Crystal record: Sc6AsPS4 (C2/m)

Sc6AsPS4 was derived from Sc3AsS2 (P-3m1) by replacing 50% of the As by P in an ordered pattern.

r2SCAN: meta-GGA DFT, gave the structure
HSE06: hybrid DFT, relaxed for itself
PBEsol: plane-wave DFT, relaxed for itself

Computing times, on virtual CPUs of a shared AMD EPYC server
Method | k-points | One run
r2SCAN | 9×9×9 | 2.1 min on 2 CPUs
PBEsol | 9×9×9 | 3 min on 2 CPUs
r2SCAN+rVV10 | 9×9×9 | 1.7 min on 2 CPUs
HSE06 | 9×9×9 | 97 s on 16 CPUs
One run is the wall time to compute the 12-atom cell from scratch, at fixed geometry with those k-points, plus any analysis of its bands, orbitals and charges, which differs between methods.

The formation energy's elemental references include orthorhombic P and the S8 molecule. HSE06 tends to make a metal's bands too wide and its moments too large, so a GGA is often nearer to measurement. The density of states is a broadened average over interpolated bands, and can be 20% or more from the value at the Fermi level itself.

Formation energy (eV/atom): r2SCAN gives −2.010, HSE06 gives −1.931, PBEsol gives −1.864
Volume per atom (Å³): r2SCAN gives 18.36, HSE06 gives 18.15, PBEsol gives 17.69
Bulk modulus (GPa): PBEsol gives 104
Density of states within 0.4 eV of E_F (states/eV per atom): r2SCAN gives 0.44, HSE06 gives 0.35, PBEsol gives 0.42
Shear modulus (GPa): PBEsol gives 62
Debye temperature from elasticity (K): PBEsol gives 505

It has no band gap in r2SCAN, and the states at the Fermi level are mainly Sc d. It has none in HSE06 either.

At 0 K, r2SCAN finds no imaginary vibration at the zone centre.

The crystal is monoclinic (C2/m). Its primitive cell in POSCAR format:
Sc6AsPS4
1.0
-3.7325 0 0
0 6.4699 0.002
1.8663 -3.2378 -9.1225
S Sc P As
4 6 1 1
Direct
0.582 0.915 0.1641
0.0812 0.415 0.1623
0.4188 0.085 0.8377
0.918 0.585 0.8359
0 0.0009 0.0001
0.5 0.4991 0.9999
0.834 0.1602 0.6681
0.3322 0.6724 0.6643
0.1678 0.8276 0.3357
0.666 0.3398 0.3319
0.75 0.75 0.5
0.25 0.25 0.5